Computed properties of In4PN2Sb (I-4)

This crystal was derived from In4PAs2Sb (I-4; itself made from InAs by substitution) by replacing As by N.

How was it computed?
The geometry is from r2SCAN (VASP, 520 eV cutoff) under symmetry constraints. Values from PBEsol (VASP) follow a separate relaxation.

Computing times, on virtual CPUs of a shared Intel Xeon server
Method | k-points | One run
r2SCAN (VASP) | 6×6×6 | 3 min on 4 CPUs
PBEsol (VASP) | 6×6×6 | 3.6 min on 1 CPU
One run is the wall time to compute the 8-atom cell from scratch, at fixed geometry with those k-points, plus any analysis of its bands, orbitals and charges, which differs between methods.

The formation energy's elemental references include orthorhombic P. Optical values are for the mean permittivity over polarisations, from direct transitions, broadened by 0.1 eV or more, and lack excitons, local fields and phonons. They have a k-mesh of their own (10×10×10), which can leave them a few per cent off. In tests on known crystals, the index and extinction at 193 nm were typically 0.1 off, and at times 0.6.

What does the calculation predict?
Property | Method and value
Formation energy (eV/atom) | r2SCAN gives −0.050, PBEsol gives 0.059
Volume per atom (Å³) | r2SCAN gives 21.76, PBEsol gives 21.45
Reflectance at 589 nm (%) | r2SCAN gives 35.9, PBEsol gives 38.5
Refractive index at 589 nm | r2SCAN gives 3.50, PBEsol gives 3.54
Extinction coefficient at 193 nm | r2SCAN gives 2.09, PBEsol gives 2.20

It has no band gap in r2SCAN.

Where are the atoms?
The crystal is tetragonal (I-4). Its primitive cell in POSCAR format:
In4PN2Sb
1.0
-2.8314 2.8314 5.4285
2.8314 -2.8314 5.4285
2.8314 2.8314 -5.4285
P N In Sb
1 2 4 1
Direct
0.75 0.25 0.5
0 0 0
0.25 0.75 0.5
0.3097 0.8943 0.9421
0.9523 0.3677 0.0579
0.1057 0.0477 0.4154
0.6323 0.6903 0.5846
0.5 0.5 0

In has 2 N at 2.20 to 2.22, 1 P at 2.60 and 1 Sb at 2.75 Å.